Relaxed structures: BiFeO3

A uniaxial stress strained BiFeO3 along [0001]. Positive strain is tensile. The atoms and the rest of the lattice relaxed, so that the only stress is the imposed one.

BiFeO3 (R3c), -1.6% uniaxial strain along [0001], spin-polarized, not the ground state, relaxed in PBE:
{"group": "R3c", "cell": {"a": 5.571, "c": 13.625}, "sites": [["Bi", "6a", 0, 0, 0.0063], ["Fe", "6a", 0, 0, 0.2841], ["O", "18b", 0.0127, 0.4399, 0.0442]]}

BiFeO3 (R3c), -0.8% uniaxial strain along [0001], spin-polarized, not the ground state, relaxed in PBE:
{"group": "R3c", "cell": {"a": 5.566, "c": 13.736}, "sites": [["Bi", "6a", 0, 0, 0.0051], ["Fe", "6a", 0, 0, 0.2842], ["O", "18b", 0.0128, 0.4403, 0.0446]]}

BiFeO3 (R3c), +0.8% uniaxial strain along [0001], spin-polarized, not the ground state, relaxed in PBE:
{"group": "R3c", "cell": {"a": 5.561, "c": 13.957}, "sites": [["Bi", "6a", 0, 0, 0.4972], ["Fe", "6a", 0, 0, 0.2157], ["O", "18b", 0.1068, 0.3461, 0.288]]}

BiFeO3 (R3c), +1.6% uniaxial strain along [0001], spin-polarized, not the ground state, relaxed in PBE:
{"group": "R3c", "cell": {"a": 5.565, "c": 14.068}, "sites": [["Bi", "6a", 0, 0, 0.4984], ["Fe", "6a", 0, 0, 0.216], ["O", "18b", 0.106, 0.3463, 0.2875]]}

BiFeO3 (R3c), +1.6% uniaxial strain along [0001], other dimensions held, spin-polarized, not the ground state, relaxed in PBE:
{"group": "R3c", "cell": {"a": 5.559, "c": 14.068}, "sites": [["Bi", "6a", 0, 0, 0.4982], ["Fe", "6a", 0, 0, 0.2159], ["O", "18b", 0.1063, 0.3461, 0.2876]]}
